Cu7Au (P-6m2)

This crystal was derived from Ag (P63/mmc) by replacing 87.5% of the Ag by Cu in an ordered pattern, then replacing Ag by Au.

The geometry is from r2SCAN (VASP, 500 eV cutoff) under symmetry constraints. Values from the machine-learned potential SevenNet-l3i5 follow a separate relaxation.

Computing times, on virtual CPUs of a shared Intel Xeon server
Method | k-points | One run
r2SCAN (VASP) | 8×8×8 | not given
r2SCAN (GPAW) | 8×8×8 | 2 min on 8 CPUs
OFR2 (VASP) | 8×8×8 | not given
SevenNet-l3i5 | n/a | under 1 s on 1 CPU
One run is the wall time to compute the 8-atom cell from scratch, at fixed geometry with those k-points, plus any analysis of its bands, orbitals and charges, which differs between methods.

The density of states is a broadened average over interpolated bands, and can be 20% or more from the value at the Fermi level itself.

The crystal is hexagonal (P-6m2). Its primitive cell in POSCAR format:
Cu7Au
1.0
0 -4.221 0
-2.5998 0 4.503
-5.1996 0 0
Cu Au
7 1
Direct
0.75 0.8397 0.8397
0.75 0.8397 0.3206
0.75 0.3206 0.8397
0.75 0.3333 0.3333
0.25 0.1673 0.6654
0.25 0.1673 0.1673
0.25 0.6654 0.1673
0.25 0.6667 0.6667

Method | Formation energy (eV/atom) | Volume per atom (Å³) | Bulk modulus (GPa) | Density of states at E_F (states/eV per atom)
r2SCAN | 0.008 | 12.35 | n/a | 0.32
SevenNet-l3i5 | 0.000 | 12.71 | 155 | n/a

It has no band gap in r2SCAN, and the states at the Fermi level are mainly Cu d and Cu p. The tight-binding model GFN1-xTB disagrees on the volume per atom, giving 14.57 Å³.

At 0 K, SevenNet-l3i5 finds no imaginary vibration in a supercell of 64 atoms.